Zr2NbSi2 (P4/mbm)

This crystal was modelled from Zr2WSi2 (P4/mbm) by replacing W by Nb.

Method
Our DFT code relaxed the cell in r2SCAN, with our DFT code's soft PAW datasets, plane waves to 500 eV, Gaussian smearing of 0.1 eV. A copy was also relaxed with PBEsol (our DFT code).

Computing times, on virtual CPUs of a shared AMD EPYC server
Method | k-points | One run
r2SCAN (our DFT code) | 5×5×9 | 40 s on 1 CPU
PBEsol (our DFT code) | 5×5×9 | 18 s on 1 CPU
r2SCAN+SOC (VASP) | 5×5×9 | not given
mBEEF (VASP) | 5×5×9 | not given
One run is the wall time to compute the 10-atom cell from scratch, at fixed geometry with those k-points, plus any analysis of its bands, orbitals and charges, which differs between methods.

The resistivity is only the part that phonons cause in a perfect, ordered crystal, by the Boltzmann equation with harmonic phonons and no thermal expansion. In tests, half of 74 compounds measured 1.1 to 2 times r2SCAN's value, or 1.2 to 2.1 times PBEsol's, in part from their defects. A quarter measured more, carbides often several times as much, and a few about a third less than was computed. The mean over directions is the inverse of the mean conductivity, and is near a polycrystal's value.

Structure
The crystal is tetragonal (P4/mbm). Its primitive cell in JSON:
{"lattice_angstrom": [[6.8837, 0.0, 0.0], [0.0, 6.8837, 0.0], [0.0, 0.0, 3.7466]], "species": ["Si", "Si", "Si", "Si", "Zr", "Zr", "Zr", "Zr", "Nb", "Nb"], "fractional": [[0.3756, 0.8756, 0.5], [0.6244, 0.1244, 0.5], [0.1244, 0.3756, 0.5], [0.8756, 0.6244, 0.5], [0.1756, 0.6756, 0.0], [0.8244, 0.3244, 0.0], [0.3244, 0.1756, 0.0], [0.6756, 0.8244, 0.0], [0.0, 0.0, 0.5], [0.5, 0.5, 0.5]]}

Stability
At 0 K, r2SCAN finds no imaginary vibration in a supercell of 160 atoms.

Properties
Property | r2SCAN | PBEsol
Formation energy (eV/atom) | −0.916 | −0.930
Volume per atom (Å³) | 17.75 | 17.33
Resistivity from phonons at 300 K (mean over directions), in μΩ cm | 14.4 | 13.5
Bulk modulus (GPa) | n/a | 163

It has no band gap in r2SCAN, and the states at the Fermi level are mainly Zr d and Nb d.